Orthorhombic Rh5Ni3 from first principles

This crystal was built from Pt5Ni3 (Cmm2; itself made from Pt by substitution) by replacing Pt by Rh.

VASP relaxed the cell in PBE, with PBE PAW potentials (Ni, Rh_pv), a 450 eV cutoff, Gaussian smearing of 0.1 eV. A copy was also relaxed with the machine-learned potential PET-OMat-S.

Computing times, on virtual CPUs of a shared server
Method | k-points | One run
PBE (VASP) | 8×8×7 | 2.3 min on 8 CPUs
PET-OMat-S | n/a | under 1 s on 1 CPU
One run is the wall time to compute the 8-atom cell from scratch, at fixed geometry with those k-points, plus any analysis of its bands, orbitals and charges, which differs between methods.

The density of states is a broadened average over interpolated bands, and can be 20% or more from the value at the Fermi level itself. Bulk Rh5Ni3 was computed with parallel spins. At its relaxed geometry under PBE, one antiparallel start ends within 15 meV per magnetic atom, so the true order is left open.

The crystal is orthorhombic (Cmm2). Its primitive cell in fractional coordinates:
a, b, c = 4.572, 4.572, 5.258 Å; α, β, γ = 90°, 90°, 108.9°
Ni 0.5 0 0.4976
Ni 0 0.5 0.4976
Ni 0.5 0.5 0.2557
Rh 0 0.5 0.0023
Rh 0 0 0.7444
Rh 0 0 0.2562
Rh 0.5 0 0.0023
Rh 0.5 0.5 0.744

Property | Method and value
Formation energy (eV/atom) | PBE gives 0.039, PET-OMat-S gives 0.040
Spin moment per atom (μB) | PBE gives 0.25
Volume per atom (Å³) | PBE gives 13.00, PET-OMat-S gives 12.96
Bulk modulus (GPa) | PET-OMat-S gives 219
Density of states at E_F (states/eV per atom) | PBE gives 1.73

It has no band gap in PBE, and the states at the Fermi level are mainly Rh d and Ni d.

At 0 K, PET-OMat-S finds no imaginary vibration in a supercell of 64 atoms. In PBE it is unstable against its elements.